Relaxed structures: InGaP2

Biaxial strain was applied to InGaP2 in the (0001) plane. Positive strain is tensile. The atoms and the rest of the lattice relaxed, so that the only stress is the imposed one.

InGaP2 (P3m1), relaxed in r2SCAN (VASP):
{"group": "P3m1", "cell": {"a": 4.0, "c": 19.867}, "sites": [["Ga", "1a", 0, 0, 0.664], ["Ga", "1a", 0, 0, 0.9972], ["Ga", "1b", "1/3", "2/3", 0.5067], ["In", "1a", 0, 0, 0.3404], ["In", "1b", "1/3", "2/3", 0.1643], ["In", "1b", "1/3", "2/3", 0.8311], ["P", "1a", 0, 0, 0.1161], ["P", "1a", 0, 0, 0.4691], ["P", "1a", 0, 0, 0.7828], ["P", "1b", "1/3", "2/3", 0.2921], ["P", "1b", "1/3", "2/3", 0.6264], ["P", "1b", "1/3", "2/3", 0.9598]]}

InGaP2 (P3m1), relaxed in PBEsol (VASP):
{"group": "P3m1", "cell": {"a": 3.986, "c": 19.79}, "sites": [["Ga", "1a", 0, 0, 0.6638], ["Ga", "1a", 0, 0, 0.997], ["Ga", "1b", "1/3", "2/3", 0.5066], ["In", "1a", 0, 0, 0.3406], ["In", "1b", "1/3", "2/3", 0.1644], ["In", "1b", "1/3", "2/3", 0.8312], ["P", "1a", 0, 0, 0.1161], ["P", "1a", 0, 0, 0.4692], ["P", "1a", 0, 0, 0.7828], ["P", "1b", "1/3", "2/3", 0.2921], ["P", "1b", "1/3", "2/3", 0.6264], ["P", "1b", "1/3", "2/3", 0.9598]]}

InGaP2 (P3m1), -1.5% biaxial strain in the (0001) plane, relaxed in r2SCAN (VASP):
{"group": "P3m1", "cell": {"a": 3.939, "c": 19.999}, "sites": [["Ga", "1a", 0, 0, 0.6642], ["Ga", "1a", 0, 0, 0.9974], ["Ga", "1b", "1/3", "2/3", 0.5073], ["In", "1a", 0, 0, 0.3414], ["In", "1b", "1/3", "2/3", 0.1649], ["In", "1b", "1/3", "2/3", 0.8318], ["P", "1a", 0, 0, 0.1152], ["P", "1a", 0, 0, 0.469], ["P", "1a", 0, 0, 0.782], ["P", "1b", "1/3", "2/3", 0.2915], ["P", "1b", "1/3", "2/3", 0.626], ["P", "1b", "1/3", "2/3", 0.9593]]}

InGaP2 (P3m1), -1.5% biaxial strain in the (0001) plane, relaxed in PBEsol (VASP):
{"group": "P3m1", "cell": {"a": 3.926, "c": 19.931}, "sites": [["Ga", "1a", 0, 0, 0.6641], ["Ga", "1a", 0, 0, 0.9972], ["Ga", "1b", "1/3", "2/3", 0.5072], ["In", "1a", 0, 0, 0.3416], ["In", "1b", "1/3", "2/3", 0.1651], ["In", "1b", "1/3", "2/3", 0.8319], ["P", "1a", 0, 0, 0.1152], ["P", "1a", 0, 0, 0.469], ["P", "1a", 0, 0, 0.7819], ["P", "1b", "1/3", "2/3", 0.2915], ["P", "1b", "1/3", "2/3", 0.626], ["P", "1b", "1/3", "2/3", 0.9593]]}

InGaP2 (P3m1), -3% biaxial strain in the (0001) plane, relaxed in r2SCAN (VASP):
{"group": "P3m1", "cell": {"a": 3.879, "c": 20.139}, "sites": [["Ga", "1a", 0, 0, 0.6645], ["Ga", "1a", 0, 0, 0.9976], ["Ga", "1b", "1/3", "2/3", 0.508], ["In", "1a", 0, 0, 0.3425], ["In", "1b", "1/3", "2/3", 0.1656], ["In", "1b", "1/3", "2/3", 0.8325], ["P", "1a", 0, 0, 0.1143], ["P", "1a", 0, 0, 0.4688], ["P", "1a", 0, 0, 0.7811], ["P", "1b", "1/3", "2/3", 0.2909], ["P", "1b", "1/3", "2/3", 0.6255], ["P", "1b", "1/3", "2/3", 0.9587]]}

InGaP2 (P3m1), -3% biaxial strain in the (0001) plane, relaxed in PBEsol (VASP):
{"group": "P3m1", "cell": {"a": 3.866, "c": 20.078}, "sites": [["Ga", "1a", 0, 0, 0.6644], ["Ga", "1a", 0, 0, 0.9976], ["Ga", "1b", "1/3", "2/3", 0.5078], ["In", "1a", 0, 0, 0.3426], ["In", "1b", "1/3", "2/3", 0.1658], ["In", "1b", "1/3", "2/3", 0.8327], ["P", "1a", 0, 0, 0.1143], ["P", "1a", 0, 0, 0.4687], ["P", "1a", 0, 0, 0.781], ["P", "1b", "1/3", "2/3", 0.2909], ["P", "1b", "1/3", "2/3", 0.6255], ["P", "1b", "1/3", "2/3", 0.9587]]}

InGaP2 (P3m1), -4.5% biaxial strain in the (0001) plane, relaxed in r2SCAN (VASP):
{"group": "P3m1", "cell": {"a": 3.819, "c": 20.284}, "sites": [["Ga", "1a", 0, 0, 0.6647], ["Ga", "1a", 0, 0, 0.9981], ["Ga", "1b", "1/3", "2/3", 0.5085], ["In", "1a", 0, 0, 0.3435], ["In", "1b", "1/3", "2/3", 0.1664], ["In", "1b", "1/3", "2/3", 0.8332], ["P", "1a", 0, 0, 0.1135], ["P", "1a", 0, 0, 0.4685], ["P", "1a", 0, 0, 0.7801], ["P", "1b", "1/3", "2/3", 0.2903], ["P", "1b", "1/3", "2/3", 0.6249], ["P", "1b", "1/3", "2/3", 0.9583]]}

InGaP2 (P3m1), -4.5% biaxial strain in the (0001) plane, relaxed in PBEsol (VASP):
{"group": "P3m1", "cell": {"a": 3.806, "c": 20.232}, "sites": [["Ga", "1a", 0, 0, 0.6648], ["Ga", "1a", 0, 0, 0.9979], ["Ga", "1b", "1/3", "2/3", 0.5085], ["In", "1a", 0, 0, 0.3437], ["In", "1b", "1/3", "2/3", 0.1666], ["In", "1b", "1/3", "2/3", 0.8334], ["P", "1a", 0, 0, 0.1134], ["P", "1a", 0, 0, 0.4684], ["P", "1a", 0, 0, 0.7801], ["P", "1b", "1/3", "2/3", 0.2902], ["P", "1b", "1/3", "2/3", 0.6249], ["P", "1b", "1/3", "2/3", 0.9581]]}

InGaP2 (P3m1), -4.5% biaxial strain in the (0001) plane, other dimensions held, relaxed in r2SCAN (VASP):
{"group": "P3m1", "cell": {"a": 3.819, "c": 19.866}, "sites": [["Ga", "1a", 0, 0, 0.6643], ["Ga", "1a", 0, 0, 0.9974], ["Ga", "1b", "1/3", "2/3", 0.5081], ["In", "1a", 0, 0, 0.3432], ["In", "1b", "1/3", "2/3", 0.166], ["In", "1b", "1/3", "2/3", 0.8329], ["P", "1a", 0, 0, 0.1138], ["P", "1a", 0, 0, 0.469], ["P", "1a", 0, 0, 0.7806], ["P", "1b", "1/3", "2/3", 0.2907], ["P", "1b", "1/3", "2/3", 0.6254], ["P", "1b", "1/3", "2/3", 0.9586]]}

InGaP2 (P3m1), -4.5% biaxial strain in the (0001) plane, other dimensions held, relaxed in PBEsol (VASP):
{"group": "P3m1", "cell": {"a": 3.806, "c": 19.789}, "sites": [["Ga", "1a", 0, 0, 0.6642], ["Ga", "1a", 0, 0, 0.9973], ["Ga", "1b", "1/3", "2/3", 0.508], ["In", "1a", 0, 0, 0.3434], ["In", "1b", "1/3", "2/3", 0.1662], ["In", "1b", "1/3", "2/3", 0.8331], ["P", "1a", 0, 0, 0.1137], ["P", "1a", 0, 0, 0.469], ["P", "1a", 0, 0, 0.7805], ["P", "1b", "1/3", "2/3", 0.2907], ["P", "1b", "1/3", "2/3", 0.6253], ["P", "1b", "1/3", "2/3", 0.9586]]}
